Computed properties of La2FeCuGe2 (P-6m2)

La2FeCuGe2 was built from La2NiCuGe2 (P-6m2) by replacing Ni by Fe.

Method
PBEsol: plane-wave DFT (VASP), gave the structure
PET-OMat-S: machine-learned potential, relaxed for itself
r2SCAN: meta-GGA DFT (VASP), relaxed for itself

Computing times, on virtual CPUs of a shared AMD EPYC server
Method | k-points | One run
PBEsol (VASP) | 11×11×5 | 3.1 min on 6 CPUs
r2SCAN (VASP) | 11×11×5 | 4 min on 16 CPUs
PET-OMat-S | n/a | under 1 s on 1 CPU
One run is the wall time to compute the 6-atom cell from scratch, at fixed geometry with those k-points, plus any analysis of its bands, orbitals and charges, which differs between methods.

The density of states is a broadened average over interpolated bands, and can be 20% or more from the value at the Fermi level itself. The spins were started parallel, and another order may lie lower.

Structure
The crystal is hexagonal (P-6m2). Its primitive cell in POSCAR format:
La2FeCuGe2
1.0
2.1242 -3.6793 0
2.1242 3.6793 0
0 0 8.0741
Fe Cu Ge La
1 1 2 2
Direct
0.3333 0.6667 0
0.6667 0.3333 0.5
0.3333 0.6667 0.5
0.6667 0.3333 0
0 0 0.2477
0 0 0.7523

Properties
Formation energy (eV/atom): PBEsol gives −0.522, PET-OMat-S gives −0.528, r2SCAN gives −0.589
Spin moment per atom (μB): PBEsol gives 0.43, r2SCAN gives 0.47
Volume per atom (Å³): PBEsol gives 21.04, PET-OMat-S gives 22.13, r2SCAN gives 22.11
Bulk modulus (GPa): PET-OMat-S gives 68
Density of states at E_F (states/eV per atom): PBEsol gives 0.72, r2SCAN gives 0.40

It has no band gap in PBEsol.

Stability
At 0 K, PET-OMat-S finds no imaginary vibration in a supercell of 24 atoms.